Tetragonal WCu6Sn from first principles

This crystal was built from WRh6Sn (P4/mmm) by replacing Rh by Cu.

How was it computed?
The geometry is from r2SCAN (our DFT code, 500 eV cutoff) under symmetry constraints. Single-point runs followed with the hybrid HSE06 (our DFT code). Values from PBEsol (our DFT code) follow a separate relaxation.

Computing times, on virtual CPUs of a shared AMD EPYC server
Method | k-points | One run
r2SCAN (our DFT code) | 10×10×5 | 63 s on 1 CPU
r2SCAN (GPAW) | 10×10×5 | not given
PBEsol (our DFT code) | 10×10×5 | 45 s on 1 CPU
HSE06 (our DFT code) | 8×8×4 | 1.7 min on 6 CPUs
One run is the wall time to compute the 8-atom cell from scratch, at fixed geometry with those k-points, plus any analysis of its bands, orbitals and charges, which differs between methods.

The cell's proportions changed by 36% as it relaxed. A machine-learned potential finds that this structure, once disturbed, distorts and gains at least 17 meV per atom. HSE06 tends to make a metal's bands too wide and its moments too large, so a GGA is often nearer to measurement. The density of states is a broadened average over interpolated bands, and can be 20% or more from the value at the Fermi level itself.

Where are the atoms?
The crystal is tetragonal (P4/mmm). Its primitive cell in extended XYZ format, in Å:
8
Lattice="4.1584 0 0 0 4.1584 0 0 0 6.1801" pbc="T T T"
Cu 2.079 2.079 0
Cu 2.079 2.079 3.09
Cu 0 2.079 1.467
Cu 0 2.079 4.713
Cu 2.079 0 1.467
Cu 2.079 0 4.713
Sn 0 0 3.09
W 0 0 0

What does the calculation predict?
Property | Method and value
Formation energy (eV/atom) | r2SCAN gives 0.266, PBEsol gives 0.233
Volume per atom (Å³) | r2SCAN gives 13.36, PBEsol gives 13.19
Bulk modulus (GPa) | PBEsol gives 162
Density of states at E_F (states/eV per atom) | r2SCAN gives 0.35, HSE06 gives 0.25, PBEsol gives 0.36
Shear modulus (GPa) | PBEsol gives 39
Debye temperature from elasticity (K) | PBEsol gives 272
Highest phonon at Γ (cm⁻¹) | PBEsol gives 242

It has no band gap in r2SCAN, and the states at the Fermi level are mainly W d and Cu d. It has none in HSE06 either. The machine-learned potential PET-OMat-S has no result, as it relaxes the crystal to another structure.

What is known of its stability?
At 0 K, PBEsol finds no imaginary vibration at the zone centre. In r2SCAN it is unstable against its elements.